Ca4Mg2SSe5 (C2/m)

Ca4Mg2SSe5 was modelled from Mg6SSe5 (C2/m) by replacing 66.7% of the Mg by Ca in an ordered pattern.

We optimised the atoms and lattice with plane-wave r2SCAN in our DFT code, keeping the symmetry. We then ran G0W0@HSE06 (VASP) on the result. For comparison we relaxed it with PBEsol (our DFT code).

Computing times, on virtual CPUs of a shared AMD EPYC server
Method | k-points | One run
r2SCAN (our DFT code) | 5×5×4 | 84 s on 1 CPU
PBEsol (our DFT code) | 5×5×4 | 56 s on 1 CPU
HLE17 (VASP) | 5×5×4 | not given
DD-RSH-CAM (VASP) | 3×3×2 | not given
HSE06 (our DFT code) | 3×3×2 | 63 s on 1 CPU
G0W0@HSE06 (VASP) | 2×2×2 | not given
evGW@r2SCAN (VASP) | 2×2×2 | not given
G0W0+BSE (VASP) | 5×5×4 | not given
One run is the wall time to compute the 12-atom cell from scratch, at fixed geometry with those k-points, plus any analysis of its bands, orbitals and charges, which differs between methods. One run of DD-RSH-CAM (VASP) leaves out the run for its permittivity. The time of a method with +BSE in its name includes its semilocal bands and screening, but not the run whose gap it borrows.

The G0W0@HSE06 gap is rough, as its basis and k-mesh aren't fully converged. The formation energy's elemental references include the S8 molecule.

data_Ca4Mg2SSe5
_symmetry_space_group_name_H-M 'C2/m'
_symmetry_Int_Tables_number 12
_cell_length_a 7.087
_cell_length_b 12.16
_cell_length_c 7.085
_cell_angle_alpha 90
_cell_angle_beta 110.5
_cell_angle_gamma 90
loop_
_atom_site_label
_atom_site_fract_x
_atom_site_fract_y
_atom_site_fract_z
Mg1 0.7443 0 0.2526
Ca1 0.2548 0.1643 0.2536
S1 0 0.5 0.5
Se1 0 0 0
Se2 0 0.344 0
Se3 0 0.155 0.5

Property | Method and value
Band gap (eV) | r2SCAN gives 2.78, G0W0@HSE06 gives 4.13, PBEsol gives 2.15
Formation energy (eV/atom) | r2SCAN gives −2.030, PBEsol gives −1.789
Volume per atom (Å³) | r2SCAN gives 23.83, PBEsol gives 23.19
Bulk modulus (GPa) | PBEsol gives 56

In r2SCAN the gap is indirect; the valence edge is mainly Se p; the conduction edge is mainly Ca d. evGW@r2SCAN tends to overestimate gaps. The self-consistent evGW@r2SCAN in the program VASP gives a band gap of 4.53 eV. r2SCAN+D4 in our DFT code has no result, as its dispersion term jumps near this geometry. Excitons were added by the Bethe-Salpeter equation (G0W0+BSE, in VASP), on r2SCAN bands moved rigidly to the gap of G0W0@HSE06. The equation's k-mesh and limited bands can put its refractive index 5% off, or 10% near the absorption edge. Too narrow a borrowed gap puts the excitons too low by as much, and an index too high. In G0W0+BSE, the mean refractive index at 589 nm is 2.35.

At 0 K, r2SCAN finds it unstable, with imaginary vibration at the zone centre (down to 66i cm⁻¹), though PBEsol finds no imaginary vibration at the zone centre. Its r2SCAN energy of mixing from Mg6SSe5 and Ca6SSe5 in the C2/m structure is +31 meV/atom.